Trigonal Sc3Y2AlN6 from first principles

Sc3Y2AlN6 was derived from Sc3In2AlN6 (P3m1; itself made from InN by substitution) by replacing In by Y.

PBE: plane-wave DFT (VASP), gave the structure
B3LYP: hybrid DFT (VASP), at the PBE geometry
PET-MAD-S 1.6: machine-learned potential, relaxed for itself

Computing times, on virtual CPUs of a shared server
Method | k-points | One run
PBE (VASP) | 8×8×2 | 5.2 min on 1 CPU
r2SCAN (VASP) | 8×8×2 | 10 min on 2 CPUs
B3LYP (VASP) | 5×5×1 | 15 min on 4 CPUs
PET-MAD-S 1.6 | n/a | under 1 s on 1 CPU
One run is the wall time to compute the 12-atom cell from scratch, at fixed geometry with those k-points, plus any analysis of its bands, orbitals and charges, which differs between methods.

The cell's proportions changed by 26% as it relaxed. A machine-learned potential finds that this structure, once disturbed, distorts and gains at least 30 meV per atom. The B3LYP k-mesh misses a band edge, which was reached by a step of 0.18 eV along the PBE bands.

data_Sc3Y2AlN6
_symmetry_space_group_name_H-M 'P3m1'
_symmetry_Int_Tables_number 156
_cell_length_a 3.778
_cell_length_b 3.778
_cell_length_c 14.079
_cell_angle_alpha 90
_cell_angle_beta 90
_cell_angle_gamma 120
loop_
_atom_site_label
_atom_site_fract_x
_atom_site_fract_y
_atom_site_fract_z
N1 0 0 0.3204
N2 0.3333 0.6667 0.1584
N3 0 0 0.6163
N4 0.3333 0.6667 0.4702
N5 0 0 0.971
N6 0.3333 0.6667 0.8087
Al1 0 0 0.4759
Sc1 0 0 0.1689
Sc2 0.3333 0.6667 0.3258
Sc3 0 0 0.8188
Y1 0.3333 0.6667 0.9886
Y2 0.3333 0.6667 0.637

Band gap (eV): PBE gives 1.46, B3LYP gives 2.96
Formation energy (eV/atom): PBE gives −1.526, PET-MAD-S 1.6 gives −1.782
Volume per atom (Å³): PBE gives 14.51, PET-MAD-S 1.6 gives 14.31
Bulk modulus (GPa): PET-MAD-S 1.6 gives 130

In PBE the gap is indirect; the valence edge is mainly N p.

At 0 K, PET-MAD-S 1.6 finds it unstable, with imaginary vibration in a supercell of 48 atoms (down to 56i cm⁻¹).